Trigonal Hf3Pb3C4Ge2 from first principles

This crystal was built from Sn3Si3C4Ge2 (P3m1; itself made from SiC by substitution) by replacing Si by Pb, then replacing Sn by Hf.

Method
Structure relaxed by r2SCAN+rVV10 in the program VASP. Relaxed separately: rev-vdW-DF2 (Quantum ESPRESSO).

Computing times, on virtual CPUs of a shared Intel Xeon server
Method | k-points | One run
r2SCAN+rVV10 (VASP) | 9×9×1 | not given
rev-vdW-DF2 (Quantum ESPRESSO) | 9×9×1 | 2.7 min on 8 CPUs
r2SCAN+rVV10 (VASP, second run) | 9×9×1 | not given
One run is the wall time to compute the 12-atom cell from scratch, at fixed geometry with those k-points, plus any analysis of its bands, orbitals and charges, which differs between methods.

A machine-learned potential finds that this structure, once disturbed, distorts and gains at least 76 meV per atom. The formation energy's elemental references include diamond-cubic C. The density of states is a broadened average over interpolated bands, and can be 20% or more from the value at the Fermi level itself.

Structure
Trigonal, P3m1 (No. 156), with a = 3.606 Å, c = 21.039 Å
C 1a (0, 0, 0.0124), 1b (1/3, 2/3, 0.1611), 1a (0, 0, 0.5151), 1b (1/3, 2/3, 0.6511)
Pb 1a (0, 0, 0.1199), 1b (1/3, 2/3, 0.2691), 1c (2/3, 1/3, 0.9710)
Ge 1c (2/3, 1/3, 0.3553), 1c (2/3, 1/3, 0.8416)
Hf 1c (2/3, 1/3, 0.4855), 1a (0, 0, 0.6191), 1b (1/3, 2/3, 0.7490)

Properties
Property | Method and value
Formation energy (eV/atom) | r2SCAN+rVV10 gives 0.454, rev-vdW-DF2 gives 0.509
Volume per atom (Å³) | r2SCAN+rVV10 gives 19.75, rev-vdW-DF2 gives 20.11
Density of states within 0.4 eV of E_F (states/eV per atom) | r2SCAN+rVV10 gives 0.33, rev-vdW-DF2 gives 0.40

It has no band gap in r2SCAN+rVV10, and the states at the Fermi level are mainly Hf d and Ge p.

Stability
In r2SCAN+rVV10 it is unstable against its elements.